Relaxed structures: MoTiSe2Te2

In MoTiSe2Te2, one Se atom in 8 (next to 3 Ti) was replaced by P, Br or Bi. All runs used one cell of 24 atoms, in which the atoms and the lattice relaxed.

P substituting for Se (next to 3 Ti) in MoTiSe2Te2 (P3m1), 1 in 8, relaxed in r2SCAN+D3(BJ) (VASP):
{"group": "P3m1", "cell": {"a": 6.998, "c": 13.289}, "sites": [["Mo", "1a", 0, 0, 0.2443], ["Mo", "3d", 0.0002, 0.5001, 0.2444], ["P", "1a", 0, 0, 0.6375], ["Se", "1c", "2/3", "1/3", 0.1268], ["Se", "3d", 0.1666, 0.3332, 0.1267], ["Se", "3d", 0.5006, 0.0012, 0.6243], ["Te", "1a", 0, 0, 0.884], ["Te", "1c", "2/3", "1/3", 0.3818], ["Te", "3d", 0.1664, 0.3327, 0.3822], ["Te", "3d", 0.5001, 0.0001, 0.882], ["Ti", "1c", "2/3", "1/3", 0.7378], ["Ti", "3d", 0.1649, 0.3298, 0.7363]]}

P substituting for Se (next to 3 Ti) in MoTiSe2Te2 (P3m1), 1 in 8, relaxed in rev-vdW-DF2 (VASP):
{"group": "P3m1", "cell": {"a": 6.979, "c": 13.326}, "sites": [["Mo", "1a", 0, 0, 0.2445], ["Mo", "3d", 0.0001, 0.5001, 0.2447], ["P", "1a", 0, 0, 0.6354], ["Se", "1c", "2/3", "1/3", 0.1256], ["Se", "3d", 0.1667, 0.3333, 0.1255], ["Se", "3d", 0.5006, 0.0012, 0.6229], ["Te", "1a", 0, 0, 0.8855], ["Te", "1c", "2/3", "1/3", 0.3834], ["Te", "3d", 0.0004, 0.5002, 0.8833], ["Te", "3d", 0.1663, 0.3327, 0.3838], ["Ti", "1c", "2/3", "1/3", 0.7381], ["Ti", "3d", 0.1647, 0.3295, 0.7355]]}

Br substituting for Se (next to 3 Ti) in MoTiSe2Te2 (P3m1), 1 in 8, relaxed in r2SCAN+D3(BJ) (VASP):
{"group": "P3m1", "cell": {"a": 7.004, "c": 13.47}, "sites": [["Br", "1a", 0, 0, 0.6208], ["Mo", "1a", 0, 0, 0.244], ["Mo", "3d", 0.5001, 0.0001, 0.2438], ["Se", "1c", "2/3", "1/3", 0.127], ["Se", "3d", 0.0001, 0.5, 0.6279], ["Se", "3d", 0.1665, 0.333, 0.1269], ["Te", "1a", 0, 0, 0.8775], ["Te", "1c", "2/3", "1/3", 0.3794], ["Te", "3d", 0.0002, 0.5001, 0.8828], ["Te", "3d", 0.1669, 0.3338, 0.3791], ["Ti", "1c", "2/3", "1/3", 0.7401], ["Ti", "3d", 0.1712, 0.3423, 0.7432]]}

Br substituting for Se (next to 3 Ti) in MoTiSe2Te2 (P3m1), 1 in 8, relaxed in rev-vdW-DF2 (VASP):
{"group": "P3m1", "cell": {"a": 6.99, "c": 13.455}, "sites": [["Br", "1a", 0, 0, 0.6205], ["Mo", "1a", 0, 0, 0.2438], ["Mo", "3d", 0.5001, 0.0002, 0.2436], ["Se", "1c", "2/3", "1/3", 0.1253], ["Se", "3d", 0.0004, 0.5002, 0.6263], ["Se", "3d", 0.1665, 0.3329, 0.1252], ["Te", "1a", 0, 0, 0.8797], ["Te", "1c", "2/3", "1/3", 0.3811], ["Te", "3d", 0.1669, 0.3339, 0.3807], ["Te", "3d", 0.5002, 0.0003, 0.8846], ["Ti", "1c", "2/3", "1/3", 0.7388], ["Ti", "3d", 0.171, 0.3421, 0.7432]]}

Bi substituting for Se (next to 3 Ti) in MoTiSe2Te2 (P3m1), 1 in 8, relaxed in r2SCAN+D3(BJ) (VASP):
{"group": "P3m1", "cell": {"a": 6.996, "c": 13.634}, "sites": [["Bi", "1a", 0, 0, 0.6005], ["Mo", "1a", 0, 0, 0.2427], ["Mo", "3d", 0.5003, 0.0007, 0.2414], ["Se", "1c", "2/3", "1/3", 0.1262], ["Se", "3d", 0.1661, 0.3323, 0.1264], ["Se", "3d", 0.5016, 0.0032, 0.6318], ["Te", "1a", 0, 0, 0.8802], ["Te", "1c", "2/3", "1/3", 0.3763], ["Te", "3d", 0, 0.5, 0.8868], ["Te", "3d", 0.1676, 0.3351, 0.3756], ["Ti", "1c", "2/3", "1/3", 0.7424], ["Ti", "3d", 0.1699, 0.3398, 0.7486]]}
